Computed properties of Ag2ReMoO6 (R-3)

Ag2ReMoO6 was built from Li2ReMoO6 (R-3; itself made from LiNbO3 by substitution) by replacing Li by Ag.

How was it computed?
PBE: plane-wave DFT (Quantum ESPRESSO), gave the structure
MACE-MPA-0: machine-learned potential, relaxed for itself

Computing times, on virtual CPUs of a shared server
Method | k-points | One run
PBE (Quantum ESPRESSO) | 7×7×7 | 1.8 min on 8 CPUs
rSCAN (VASP) | 7×7×7 | not given
MACE-MPA-0 | n/a | under 1 s on 1 CPU
One run is the wall time to compute the 10-atom cell from scratch, at fixed geometry with those k-points, plus any analysis of its bands, orbitals and charges, which differs between methods.

The density of states is a broadened average over interpolated bands, and can be 20% or more from the value at the Fermi level itself.

Where are the atoms?
The crystal is trigonal, R-3 (No. 148, hexagonal axes), with a = 5.510 Å, c = 13.570 Å. Its sites are Ag 6c (0, 0, 0.2499); O 18f (0.1937, 0.3309, 0.0827); Mo 3b (0, 0, 1/2); Re 3a (0, 0, 0).

What does the calculation predict?
Property | PBE | MACE-MPA-0
Formation energy (eV/atom) | −1.175 | n/a
Volume per atom (Å³) | 11.89 | 12.29
Bulk modulus (GPa) | n/a | 150
Density of states at E_F (states/eV per atom) | 0.29 | n/a

It has no band gap in PBE, and the states at the Fermi level are mainly Re d, O p and Mo d. All-electron PBEsol in the program FLEUR has no result, as it didn't converge within the allowed steps.

What is known of its stability?
At 0 K, MACE-MPA-0 finds no imaginary vibration in a supercell of 80 atoms.